Trigonal Cd5ZnS4Se2 from first principles

The starting structure is that of CdS (P6_3mc), with 1/3 of the S replaced by Se and 1/6 of the Cd replaced by Zn in one ordered arrangement.

We optimised the atoms and lattice with plane-wave r2SCAN in our DFT code, keeping the symmetry. We then ran the hybrid HSE06 (VASP) on the result.

Computing times, on virtual CPUs of a shared AMD EPYC server
Method | k-points | One run
r2SCAN (our DFT code) | 8×8×2 | not given
GLLB-SC (GPAW) | 8×8×2 | 2.4 min on 2 CPUs
TASK (GPAW) | 8×8×2 | 6.8 min on 6 CPUs
B3PW91 (VASP) | 4×4×1 | not given
HSE06 (VASP) | 4×4×1 | not given
One run is the wall time to compute the 12-atom cell from scratch, at fixed geometry with those k-points, plus any analysis of its bands, orbitals and charges, which differs between methods.

The formation energy's elemental references include the S8 molecule. For the thermal conductivity, force constants were fitted to randomly displaced supercells, with k-meshes of their own, for the phonons' Boltzmann equation with three-phonon, four-phonon and isotope scattering. The crystal is perfect, ordered and at its 0 K volume, and conduction and scattering by electrons are left out. With r2SCAN or PBEsol, half of about 90 measured crystals came within a fifth and nine in ten within a factor of 2, not counting the softest and most anharmonic, for which no value is given. A random alloy can conduct several times less than an ordered one, and tens of times less if its masses differ widely. A learned potential lacks long-range dipole forces, and is typically 10 to 25% from DFT.

The crystal is trigonal (P3m1). Its primitive cell in POSCAR format:
Cd5ZnS4Se2
1.0
4.1527 0 0
-2.0764 3.5964 0
0 0 20.498
S Zn Se Cd
4 1 2 5
Direct
0 0 0.2767
0.6667 0.3333 0.1323
0 0 0.9661
0.6667 0.3333 0.8005
0 0 0.163
0 0 0.6263
0.6667 0.3333 0.4469
0.6667 0.3333 0.0079
0 0 0.4975
0.6667 0.3333 0.3177
0 0 0.8421
0.6667 0.3333 0.6769

Property | Method and value
Band gap (eV) | r2SCAN gives 1.16, HSE06 gives 1.68
Formation energy (eV/atom) | r2SCAN gives −0.802
Volume per atom (Å³) | r2SCAN gives 25.51
Mean lattice thermal conductivity at 300 K (W/(m K)) | r2SCAN gives 4.47

In r2SCAN the gap is direct; the valence edge is mainly Se p. Local-orbital LDA in the program GPAW disagrees on the band gap, giving 0.44 eV. Rev-vdW-DF2 in the program VASP disagrees on the band gap, giving 0.54 eV.

At 0 K, r2SCAN finds no imaginary vibration at the zone centre, though PBEsol in our DFT code finds a vibration that is very soft or unstable.